Relaxed structures: Ga5P2As2Sb

In Ga5P2As2Sb, every Ga atom was replaced by Al or In. Each began in the structure of Ga5P2As2Sb, and the atoms and the lattice relaxed within its symmetry.

Ga5P2As2Sb (R3m), relaxed in PBEsol (VASP):
{"group": "R3m", "cell": {"a": 4.003, "c": 49.124}, "sites": [["As", "3a", 0, 0, 0.0525], ["As", "3a", 0, 0, 0.4523], ["Ga", "3a", 0, 0, 0.003], ["Ga", "3a", 0, 0, 0.1983], ["Ga", "3a", 0, 0, 0.4025], ["Ga", "3a", 0, 0, 0.5942], ["Ga", "3a", 0, 0, 0.8024], ["P", "3a", 0, 0, 0.2464], ["P", "3a", 0, 0, 0.8503], ["Sb", "3a", 0, 0, 0.648]]}

Al5P2As2Sb (R3m), relaxed in PBEsol (VASP):
{"group": "R3m", "cell": {"a": 4.021, "c": 49.424}, "sites": [["Al", "3a", 0, 0, 0.0031], ["Al", "3a", 0, 0, 0.1982], ["Al", "3a", 0, 0, 0.4026], ["Al", "3a", 0, 0, 0.594], ["Al", "3a", 0, 0, 0.8023], ["As", "3a", 0, 0, 0.0528], ["As", "3a", 0, 0, 0.4523], ["P", "3a", 0, 0, 0.2462], ["P", "3a", 0, 0, 0.8503], ["Sb", "3a", 0, 0, 0.6476]]}

In5P2As2Sb (R3m), relaxed in PBEsol (VASP):
{"group": "R3m", "cell": {"a": 4.304, "c": 52.9}, "sites": [["As", "3a", 0, 0, 0.5478], ["As", "3a", 0, 0, 0.9476], ["In", "3a", 0, 0, 0.1978], ["In", "3a", 0, 0, 0.4054], ["In", "3a", 0, 0, 0.5977], ["In", "3a", 0, 0, 0.8016], ["In", "3a", 0, 0, 0.9972], ["P", "3a", 0, 0, 0.1495], ["P", "3a", 0, 0, 0.7533], ["Sb", "3a", 0, 0, 0.3521]]}

Al5P2As2Sb (Cm), held on the lattice of Ga5P2As2Sb, relaxed in PBEsol (VASP):
{"group": "Cm", "cell": {"a": 6.936, "b": 4.002, "c": 16.537, "beta": 98.05}, "sites": [["Al", "2a", 0.0974, 0.5, 0.7921], ["Al", "2a", 0.1977, 0, 0.593], ["Al", "2a", 0.3018, 0.5, 0.4054], ["Al", "2a", 0.406, 0, 0.218], ["Al", "2a", 0.4968, 0.5, 0.9904], ["As", "2a", 0.0475, 0.5, 0.6427], ["As", "2a", 0.4471, 0.5, 0.8414], ["P", "2a", 0.1496, 0, 0.4488], ["P", "2a", 0.2537, 0.5, 0.2611], ["Sb", "2a", 0.3523, 0, 0.0571]]}
